Relaxed structures: Sn3SiC4

One point defect at a time was put into Sn3SiC4: C vacancy; Si vacancy. The perfect cell has 32 atoms. Its lattice was held, and the atoms relaxed.

A neutral C vacancy in Sn3SiC4 (P-43m), 32-atom cell, spin-polarized, relaxed in PBEsol (VASP):
{"group": "R3m", "cell": {"a": 13.74, "c": 8.414}, "sites": [["C", "9b", 0.0771, 0.1543, 0.6712], ["C", "9b", 0.1671, 0.3341, 0.3123], ["C", "9b", 0.1821, 0.091, 0.3434], ["C", "18c", 0.0137, 0.2541, 0.0076], ["Si", "3a", 0, 0, 0.7348], ["Si", "9b", 0.0007, 0.5003, 0.7509], ["Sn", "9b", 0.0838, 0.1675, 0.4149], ["Sn", "9b", 0.1556, 0.0778, 0.0868], ["Sn", "18c", 0.0012, 0.2507, 0.7504]]}

A neutral Si vacancy in Sn3SiC4 (P-43m), 32-atom cell, spin-polarized, relaxed in PBEsol (VASP):
{"group": "I-43m", "cell": {"a": 9.715}, "sites": [["C", "8c", 0.1385, 0.1385, 0.8615], ["C", "24g", 0.1131, 0.1131, 0.3859], ["Si", "6b", 0, 0, 0.5], ["Sn", "24g", 0.0025, 0.2523, 0.2523]]}
